NdNi8SiP4 (Pmmn)

The starting structure is that of PrCo8P5 (Pmmn), with Pr replaced by Nd, Co replaced by Ni, and the P on one of its sites replaced by Si.

Method
VASP relaxed the atoms and the lattice in PBE, with PBE PAW potentials (Si, P, Ni_pv, Nd_3), a 520 eV cutoff, Gaussian smearing of 0.1 eV and 7×3×3 k-points along the computed cell's own vectors. The spins are collinear and spin–orbit coupling is left out, so no moment has an orbital part. An atom's moment is the part within a sphere round it, so the atoms' moments needn't add up to the cell's.

Computing times, on virtual CPUs of a shared Intel Xeon server
Method | k-points | Work | Runs | Total CPU time
PBE (VASP) | 7×3×3 | 1 cell of 28 atoms, relaxed | 4 | 3.5 h
A total includes any relaxation, mostly from another method's geometry, and further runs for band edges, spin states, other properties or references, whose cells and meshes can differ.

The 4f electrons of Nd are frozen in the core, as in Nd³⁺, so no computed moment includes theirs. By Hund's rules the free ion has 3.27 μB, from spin and orbit together, and a crystal's field can lower that. The PBE formation energy is against the pure elements, each relaxed by the same method, and has no fitted corrections. In a test on known compounds, such values lay typically 0.05 eV per atom from measured enthalpies, and over 0.18 in one case of ten. It doesn't show whether the crystal is stable against other compounds.

Structure
The crystal is orthorhombic (Pmmn). Its 28-atom cell in fractional coordinates:
a, b, c = 3.635, 10.343, 9.457 Å; α, β, γ = 90°, 90°, 90°
Si 0.5 0.5 0.6133
Si 0 0 0.3867
P 0.5 0.8848 0.0609
P 0.5 0.1152 0.0609
P 0 0.6152 0.9391
P 0 0.3848 0.9391
P 0.5 0.8082 0.6673
P 0.5 0.1918 0.6673
P 0 0.6918 0.3327
P 0 0.3082 0.3327
Ni 0.5 0.6731 0.469
Ni 0.5 0.3269 0.469
Ni 0 0.8269 0.531
Ni 0 0.1731 0.531
Ni 0.5 0.7442 0.8902
Ni 0.5 0.2558 0.8902
Ni 0 0.7558 0.1098
Ni 0 0.2442 0.1098
Ni 0.5 0.8636 0.2976
Ni 0.5 0.1364 0.2976
Ni 0 0.6364 0.7024
Ni 0 0.3636 0.7024
Ni 0.5 0.5 0.8511
Ni 0 0 0.1489
Ni 0 0.5 0.4553
Ni 0.5 0 0.5447
Nd 0.5 0.5 0.1787
Nd 0 0 0.8213

Spin moments in μB, without the 4f electrons of Nd, in the same order of atoms:
PBE: 0.00 0.00 0.00 0.00 0.00 0.00 0.00 0.00 0.00 0.00 0.00 0.00 0.00 0.00 0.00 0.00 0.00 0.00 0.00 0.00 0.00 0.00 0.00 0.00 0.00 0.00 0.00 0.00

Results
Property | Method and value
Net spin moment of the 28-atom cell, without the 4f electrons of Nd | PBE gives 0.00 μB
Formation energy | PBE gives −0.674 eV/atom
Volume | PBE gives 12.70 Å³ per atom

In PBE the state given has no atom with a moment of 0.1 μB or more, and no gap or one of under 0.1 eV. Its spins started with sizes of 1.5 μB on Ni. The crystal was relaxed from a start with parallel spins. No antiparallel start was tried, and one might keep its moments. The relaxation kept the symmetry of the atoms and their starting spins. Any distortions of under 0.02 Å were then averaged out.